Computed properties of Cs3Na3Bi2 (P3m1)

Cs3Na3Bi2 was modelled from Cs3Rb3Bi2 (P3m1) by replacing Rb by Na.

HSE06: hybrid DFT (VASP), gave the structure
r2SCAN: meta-GGA DFT (VASP), relaxed for itself
PET-OMAD-S: machine-learned potential, relaxed for itself
r2SCAN-L: meta-GGA DFT (VASP), at the HSE06 geometry

Computing times, on virtual CPUs of a shared Intel Xeon server
Method | k-points | One run
HSE06 (VASP) | 3×3×2 | 9.9 min on 16 CPUs
r2SCAN (VASP) | 6×6×3 | 4.1 min on 2 CPUs
r2SCAN-L (VASP) | 6×6×3 | 6.4 min on 1 CPU
PET-OMAD-S | n/a | under 1 s on 1 CPU
One run is the wall time to compute the 8-atom cell from scratch, at fixed geometry with those k-points, plus any analysis of its bands, orbitals and charges, which differs between methods. Semilocal runs correct the energies, forces and stresses of HSE06 (VASP) for a coarse k-mesh, and a single run's time leaves them out.

Spin-orbit coupling is left out of the properties listed below, though the crystal holds Bi. r2SCAN-L is an orbital-free form of r2SCAN, which takes the density's Laplacian in place of the kinetic energy density. r2SCAN-L typically makes a semiconductor's gap 0.8 eV too narrow. The HSE06 k-mesh is coarse, which can put its gap about 0.05 eV off.

The crystal is trigonal (P3m1). Its primitive cell in fractional coordinates:
a, b, c = 5.697, 5.697, 13.164 Å; α, β, γ = 90°, 90°, 120°
Na 0.3333 0.6667 0.7843
Na 0.6667 0.3333 0.1669
Na 0.6667 0.3333 0.7052
Cs 0 0 0.0004
Cs 0 0 0.3232
Cs 0.3333 0.6667 0.5087
Bi 0 0 0.6899
Bi 0.3333 0.6667 0.1753

Property | Method and value
Band gap (eV) | HSE06 gives 0.20, r2SCAN gives 0.14, r2SCAN-L gives 0.02
Formation energy (eV/atom) | HSE06 gives −0.401, r2SCAN gives −0.476, PET-OMAD-S gives −0.373
Volume per atom (Å³) | HSE06 gives 46.25, r2SCAN gives 45.86, PET-OMAD-S gives 43.63
Bulk modulus (GPa) | PET-OMAD-S gives 9

The HSE06 gap is so narrow that the bands may be crossed or inverted.

At 0 K, PET-OMAD-S finds no imaginary vibration in a supercell of 32 atoms.